Relaxed structures: Mo2Re2S7Se

In Mo2Re2S7Se at 2 GPa, every Mo atom was replaced by Ti, Hf or W. Each began in the structure of Mo2Re2S7Se, and the atoms and the lattice relaxed at 2 GPa within its symmetry.

Ti2Re2S7Se (P3m1), at 2 GPa, spin-polarized, relaxed in r2SCAN+D3(BJ) (VASP):
{"group": "P3m1", "cell": {"a": 3.279, "c": 23.212}, "sites": [["Re", "1b", "1/3", "2/3", 0.8739], ["Re", "1c", "2/3", "1/3", 0.1213], ["S", "1b", "1/3", "2/3", 0.0594], ["S", "1b", "1/3", "2/3", 0.5621], ["S", "1b", "1/3", "2/3", 0.6911], ["S", "1c", "2/3", "1/3", 0.3107], ["S", "1c", "2/3", "1/3", 0.4396], ["S", "1c", "2/3", "1/3", 0.8108], ["S", "1c", "2/3", "1/3", 0.9364], ["Se", "1b", "1/3", "2/3", 0.1926], ["Ti", "1b", "1/3", "2/3", 0.3763], ["Ti", "1c", "2/3", "1/3", 0.6258]]}

Ti2Re2S7Se (P3m1), at 2 GPa, spin-polarized, relaxed in rev-vdW-DF2 (VASP):
{"group": "P3m1", "cell": {"a": 3.271, "c": 23.077}, "sites": [["Re", "1b", "1/3", "2/3", 0.8735], ["Re", "1c", "2/3", "1/3", 0.1214], ["S", "1b", "1/3", "2/3", 0.0585], ["S", "1b", "1/3", "2/3", 0.5611], ["S", "1b", "1/3", "2/3", 0.6919], ["S", "1c", "2/3", "1/3", 0.3098], ["S", "1c", "2/3", "1/3", 0.4404], ["S", "1c", "2/3", "1/3", 0.8089], ["S", "1c", "2/3", "1/3", 0.9373], ["Se", "1b", "1/3", "2/3", 0.195], ["Ti", "1b", "1/3", "2/3", 0.3766], ["Ti", "1c", "2/3", "1/3", 0.6255]]}

W2Re2S7Se (P3m1), at 2 GPa, relaxed in r2SCAN+D3(BJ) (VASP):
{"group": "P3m1", "cell": {"a": 3.164, "c": 24.162}, "sites": [["Re", "1b", "1/3", "2/3", 0.8739], ["Re", "1c", "2/3", "1/3", 0.1167], ["S", "1b", "1/3", "2/3", 0.0547], ["S", "1b", "1/3", "2/3", 0.5629], ["S", "1b", "1/3", "2/3", 0.692], ["S", "1c", "2/3", "1/3", 0.3132], ["S", "1c", "2/3", "1/3", 0.4424], ["S", "1c", "2/3", "1/3", 0.8112], ["S", "1c", "2/3", "1/3", 0.9374], ["Se", "1b", "1/3", "2/3", 0.1902], ["W", "1b", "1/3", "2/3", 0.3779], ["W", "1c", "2/3", "1/3", 0.6274]]}

W2Re2S7Se (P3m1), at 2 GPa, relaxed in rev-vdW-DF2 (VASP):
{"group": "P3m1", "cell": {"a": 3.148, "c": 24.295}, "sites": [["Re", "1b", "1/3", "2/3", 0.8732], ["Re", "1c", "2/3", "1/3", 0.1166], ["S", "1b", "1/3", "2/3", 0.0538], ["S", "1b", "1/3", "2/3", 0.5621], ["S", "1b", "1/3", "2/3", 0.6924], ["S", "1c", "2/3", "1/3", 0.3133], ["S", "1c", "2/3", "1/3", 0.4436], ["S", "1c", "2/3", "1/3", 0.809], ["S", "1c", "2/3", "1/3", 0.9382], ["Se", "1b", "1/3", "2/3", 0.1921], ["W", "1b", "1/3", "2/3", 0.3785], ["W", "1c", "2/3", "1/3", 0.6272]]}
